Relaxed structures: Sn2Ge4SeTe5

One point defect at a time was put into Sn2Ge4SeTe5: Te-on-Ge antisite (next to 1 Se and 5 Te); Te vacancy (site 5 of 5); Sn interstitial. The perfect cell has 48 atoms. Its lattice was held, and the atoms relaxed.

Sn2Ge4SeTe5 (Pm), relaxed in r2SCAN:
{"group": "Pm", "cell": {"a": 4.545, "b": 4.238, "c": 18.491, "beta": 94.83}, "sites": [["Ge", "1a", 0.0083, 0, 0.0178], ["Ge", "1a", 0.9894, 0, 0.349], ["Ge", "1b", 0.4123, 0.5, 0.5023], ["Ge", "1b", 0.498, 0.5, 0.1808], ["Se", "1a", 0.0527, 0, 0.4886], ["Sn", "1a", 0.9747, 0, 0.6692], ["Sn", "1b", 0.5343, 0.5, 0.844], ["Te", "1a", 0.0463, 0, 0.8301], ["Te", "1a", 0.0847, 0, 0.1679], ["Te", "1b", 0.4838, 0.5, 0.6543], ["Te", "1b", 0.5734, 0.5, 0.3326], ["Te", "1b", 0.5942, 0.5, 0.0054]]}

Sn2Ge4SeTe5 (Pm), relaxed in PBEsol:
{"group": "Pm", "cell": {"a": 4.385, "b": 4.209, "c": 18.001, "beta": 91.38}, "sites": [["Ge", "1a", 0.0013, 0, 0.0148], ["Ge", "1a", 0.9991, 0, 0.3477], ["Ge", "1b", 0.4295, 0.5, 0.4985], ["Ge", "1b", 0.4922, 0.5, 0.1766], ["Se", "1a", 0.0523, 0, 0.4923], ["Sn", "1a", 0.0076, 0, 0.6681], ["Sn", "1b", 0.5324, 0.5, 0.8409], ["Te", "1a", 0.0416, 0, 0.835], ["Te", "1a", 0.0572, 0, 0.1701], ["Te", "1b", 0.5156, 0.5, 0.6563], ["Te", "1b", 0.5594, 0.5, 0.3338], ["Te", "1b", 0.5639, 0.5, 0.0079]]}

A neutral Te-on-Ge antisite (next to 1 Se and 5 Te) in Sn2Ge4SeTe5 (Pm), 48-atom cell, relaxed in r2SCAN:
48
Lattice="-9.063 0 -0.7005 -4.5315 8.4758 -0.3502 4.3983 0 -18.1404" pbc="T T T"
Sn -6.751 6.356 -16.114
Sn -2.22 2.12 -15.764
Sn -2.205 6.352 -15.776
Te -4.44 0 -15.683
Te -4.439 4.239 -15.665
Sn 2.326 2.123 -15.426
Te 0.09 0 -15.302
Te 0.092 4.237 -15.315
Sn -4.727 0 -12.727
Sn -4.733 4.238 -12.722
Te -6.964 6.364 -12.658
Te -6.957 2.132 -12.598
Sn -0.227 0 -12.379
Sn -0.201 4.238 -12.371
Te -2.433 2.112 -12.307
Te -2.426 6.344 -12.248
Ge -7.202 6.4 -9.854
Ge -7.237 2.215 -9.837
Se -8.833 4.315 -9.715
Ge -2.671 2.076 -9.504
Ge -2.705 6.261 -9.487
Se -4.294 0 -9.374
Se -4.302 4.161 -9.364
Se 0.247 0 -9.042
Ge -9.018 4.329 -7.126
Te -10.957 6.34 -6.987
Ge -4.429 0 -6.796
Ge -4.486 4.147 -6.776
Te -6.885 6.178 -6.705
Te -6.426 2.136 -6.636
Te 0.056 0 -6.43
Te -2.354 2.297 -6.354
Ge -11.295 6.346 -4.224
Ge -6.763 2.13 -3.873
Ge -6.976 6.32 -3.941
Te -8.753 4.185 -3.744
Ge -2.445 2.156 -3.59
Te -4.293 0 -3.411
Te -4.222 4.291 -3.394
Te 0.451 0 -3.107
Ge -9.042 4.222 -1.012
Te -10.937 6.347 -0.93
Ge -4.545 0 -0.673
Ge -4.511 4.254 -0.662
Te -6.405 2.128 -0.58
Te -6.379 6.368 -0.595
Ge 0.043 0 -0.355
Te -1.847 2.108 -0.245

A neutral Te-on-Ge antisite (next to 1 Se and 5 Te) in Sn2Ge4SeTe5 (Pm), 48-atom cell, relaxed in PBEsol:
48
Lattice="-8.7596 0 -0.4141 -4.3798 8.4173 -0.207 4.7972 0 -17.7893" pbc="T T T"
Sn -6.06 6.317 -15.457
Te -3.848 0 -15.28
Sn -1.681 2.1 -15.25
Te -3.851 4.199 -15.2
Sn -1.714 6.306 -15.232
Te 0.526 0 -14.982
Sn 2.666 2.111 -15.025
Te 0.529 4.218 -14.993
Sn -4.068 0 -12.26
Sn -4.08 4.205 -12.202
Te -6.25 2.103 -12.124
Te -6.252 6.32 -12.147
Sn 0.3 4.212 -11.995
Sn 0.287 0 -11.932
Te -1.873 2.097 -11.94
Te -1.87 6.314 -11.917
Ge -6.772 2.1 -9.333
Se -8.323 4.218 -9.288
Ge -6.635 6.351 -9.318
Se -3.913 0 -9.097
Ge -2.255 2.066 -9.111
Se -3.944 4.199 -9.081
Ge -2.393 6.317 -9.126
Se 0.287 0 -8.992
Ge -8.502 4.267 -6.686
Ge -4.102 0 -6.491
Ge -4.123 4.151 -6.479
Te -6.111 2.138 -6.321
Te -6.39 6.171 -6.308
Te 0.24 0 -6.108
Te -2.01 2.247 -6.101
Te -1.731 6.279 -6.114
Ge -10.832 6.3 -3.714
Ge -6.452 2.117 -3.507
Ge -6.572 6.296 -3.487
Te -8.434 4.183 -3.432
Ge -2.192 2.121 -3.28
Te -4.084 0 -3.218
Te -4.054 4.235 -3.225
Te 0.403 0 -3.024
Ge -8.722 4.2 -0.662
Te -10.67 6.31 -0.65
Ge -4.342 4.217 -0.455
Ge -4.363 0 -0.44
Te -6.29 2.108 -0.443
Te -6.269 6.319 -0.43
Ge 0.042 0 -0.182
Te -1.889 2.099 -0.223

A neutral Te vacancy (site 5 of 5) in Sn2Ge4SeTe5 (Pm), 48-atom cell, relaxed in r2SCAN:
47
Lattice="-9.063 0 -0.7005 -4.5315 8.4758 -0.3502 4.3983 0 -18.1404" pbc="T T T"
Te -8.951 8.421 -16.001
Sn -2.161 2.215 -15.683
Te -4.411 4.3 -15.676
Sn -2.143 6.357 -15.704
Te -4.411 8.414 -15.676
Sn 2.371 2.023 -15.333
Te 0.112 4.293 -15.301
Sn -9.269 8.471 -13.114
Sn -4.737 4.248 -12.786
Sn -4.737 8.466 -12.786
Te -7.054 2.137 -12.579
Te -7.071 6.357 -12.593
Sn -0.206 4.243 -12.413
Te -2.523 2.101 -12.229
Te -2.51 6.357 -12.182
Ge -7.284 2.144 -9.782
Ge -7.248 6.357 -9.801
Se -8.907 4.281 -9.606
Se -8.907 8.433 -9.606
Ge -2.752 2.093 -9.432
Ge -2.754 6.357 -9.408
Se -4.369 4.216 -9.269
Se 0.162 0.022 -8.918
Ge -9.104 4.242 -7.037
Ge -9.104 8.472 -7.037
Te -10.994 6.357 -6.831
Ge -4.648 4.223 -6.724
Te -6.501 2.095 -6.56
Te -6.548 6.357 -6.551
Ge -0.117 0.015 -6.374
Te -1.969 2.143 -6.21
Ge -11.509 6.357 -4.103
Ge -6.804 2.098 -3.778
Ge -6.849 6.357 -3.765
Te -8.678 4.2 -3.66
Ge -2.272 2.14 -3.428
Te -4.147 0.038 -3.31
Te -4.192 4.238 -3.344
Te 0.34 0 -2.994
Sn -10.939 6.357 -1.298
Ge -13.428 8.359 -1.269
Ge -9.147 4.216 -0.926
Ge -4.616 0.022 -0.576
Ge -4.365 4.355 -0.569
Te -6.326 2.195 -0.509
Te -6.315 6.357 -0.504
Te -1.794 2.043 -0.158

A neutral Te vacancy (site 5 of 5) in Sn2Ge4SeTe5 (Pm), 48-atom cell, relaxed in PBEsol:
47
Lattice="-8.7596 0 -0.4141 -4.3798 8.4173 -0.207 4.7972 0 -17.7893" pbc="T T T"
Te -8.042 8.319 -15.429
Sn -1.621 2.257 -15.169
Te -3.855 4.304 -15.222
Sn -1.596 6.313 -15.199
Te -3.855 8.322 -15.222
Sn 2.759 1.952 -14.962
Te 0.717 4.307 -15.015
Sn -8.376 8.413 -12.508
Sn -4.034 4.221 -12.287
Sn -4.034 8.405 -12.287
Te -6.22 2.101 -12.052
Sn 0.384 4.213 -12.094
Te -6.262 6.313 -12.023
Te -1.84 2.108 -11.845
Te -1.821 6.313 -11.827
Ge -6.719 2.123 -9.215
Se -8.387 4.254 -9.161
Ge -6.695 6.313 -9.223
Se -8.387 8.372 -9.161
Ge -2.339 2.086 -9.008
Se -3.921 4.212 -8.966
Ge -2.237 6.313 -9.007
Se -3.921 8.414 -8.966
Ge -8.61 4.22 -6.558
Ge -8.61 8.406 -6.558
Ge -4.278 4.202 -6.391
Ge 0.102 0.007 -6.183
Te -6.194 2.09 -6.236
Te -6.231 6.313 -6.205
Te -1.814 2.119 -6.029
Te -1.81 6.313 -5.958
Ge -11.087 6.313 -3.597
Ge -6.575 2.093 -3.414
Ge -6.605 6.313 -3.385
Te -8.481 4.186 -3.335
Ge -2.195 2.116 -3.207
Te -4.133 4.202 -3.195
Te -4.101 0.022 -3.128
Te 0.247 0.006 -2.987
Sn -10.707 6.313 -0.735
Ge -8.882 4.168 -0.546
Te -6.287 2.179 -0.363
Ge -4.292 4.311 -0.384
Te -6.274 6.313 -0.368
Ge -4.292 8.315 -0.384
Ge -4.502 0.041 -0.339
Te -1.907 2.03 -0.156

A neutral Sn interstitial in Sn2Ge4SeTe5 (Pm), 48-atom cell, relaxed in r2SCAN:
49
Lattice="-9.063 0 -0.7005 -4.5315 8.4758 -0.3502 4.3983 0 -18.1404" pbc="T T T"
Sn -6.717 6.502 -16.134
Te -4.408 4.423 -15.797
Te -4.406 0.19 -15.702
Sn -2.184 2.271 -15.738
Sn -2.194 6.511 -15.659
Sn 2.362 2.263 -15.402
Te 0.114 4.424 -15.392
Te 0.123 0.2 -15.322
Te -6.922 6.658 -12.875
Sn -4.74 0.237 -12.764
Te -6.961 2.44 -12.754
Sn -4.642 4.528 -12.843
Sn -0.079 0.245 -12.377
Sn -0.214 4.55 -12.382
Te -2.407 6.633 -12.449
Te -2.429 2.448 -12.206
Ge -9.493 5.508 -10.386
Ge -6.909 2.04 -9.941
Sn -6.984 6.734 -9.868
Se -5.412 4.134 -9.736
Ge -3.152 2.737 -9.502
Se -4.266 0.453 -9.355
Se -3.936 7.942 -9.141
Se -0.117 3.208 -8.871
Ge -2.81 5.814 -8.615
Ge -4.593 4.249 -7.311
Ge -8.947 3.804 -7.092
Te -10.594 6.305 -6.952
Ge -4.458 0.157 -6.817
Te -6.563 1.961 -6.624
Te -6.393 6.229 -6.583
Ge -4.369 8.26 -6.642
Te -1.793 1.832 -6.143
Ge -11.323 6.263 -4.066
Ge -6.744 2.013 -3.868
Te -8.597 4.147 -3.778
Ge -6.684 6.217 -3.799
Te -8.569 8.396 -3.749
Te -4.078 4.167 -3.458
Ge -2.179 1.993 -3.429
Te -4.097 8.395 -3.34
Ge -8.96 4.186 -1.034
Te -10.863 6.351 -1.034
Ge -8.953 8.439 -1.024
Ge -4.461 4.245 -0.674
Te -6.302 2.137 -0.555
Te -6.329 6.368 -0.571
Ge -4.469 8.455 -0.598
Te -1.798 2.114 -0.22

A neutral Sn interstitial in Sn2Ge4SeTe5 (Pm), 48-atom cell, relaxed in PBEsol:
49
Lattice="-8.7596 0 -0.4141 -4.3798 8.4173 -0.207 4.7972 0 -17.7893" pbc="T T T"
Sn -6.047 6.452 -15.471
Te -3.844 4.342 -15.299
Te -3.839 0.138 -15.205
Sn -1.674 2.242 -15.157
Sn -1.674 6.441 -15.151
Te 0.531 4.348 -15.091
Te 0.538 0.141 -15.034
Sn 2.712 2.224 -15.033
Sn -4.032 4.389 -12.31
Te -6.228 6.507 -12.349
Sn -4.064 0.178 -12.201
Te -6.261 2.29 -12.211
Sn 0.326 4.394 -12.067
Sn 0.366 0.16 -12.043
Te -1.866 6.498 -12.024
Te -1.882 2.334 -11.745
Ge -8.955 5.607 -9.898
Ge -6.385 1.899 -9.36
Se -5.021 4.087 -9.331
Sn -6.361 6.661 -9.309
Se -3.842 0.451 -9.023
Ge -2.654 2.743 -8.987
Se -3.682 7.919 -8.952
Se 0.13 3.248 -8.682
Ge -2.559 5.734 -8.421
Ge -4.232 4.206 -6.879
Ge -8.409 3.915 -6.611
Ge -3.996 0.104 -6.453
Te -10.115 6.332 -6.463
Te -6.12 1.977 -6.28
Ge -3.995 8.259 -6.348
Te -6.049 6.229 -6.233
Te -1.57 1.888 -6.005
Ge -10.825 6.252 -3.606
Ge -6.381 2.07 -3.473
Te -8.306 4.181 -3.459
Te -8.3 8.4 -3.453
Ge -6.364 6.254 -3.408
Ge -2.015 2.047 -3.269
Te -3.963 4.171 -3.317
Te -3.936 8.39 -3.195
Ge -8.64 4.191 -0.692
Te -10.582 6.337 -0.708
Ge -8.677 0.017 -0.623
Ge -4.251 0.023 -0.478
Ge -4.29 4.224 -0.506
Te -6.208 2.143 -0.378
Te -6.213 6.339 -0.415
Te -1.845 2.118 -0.221
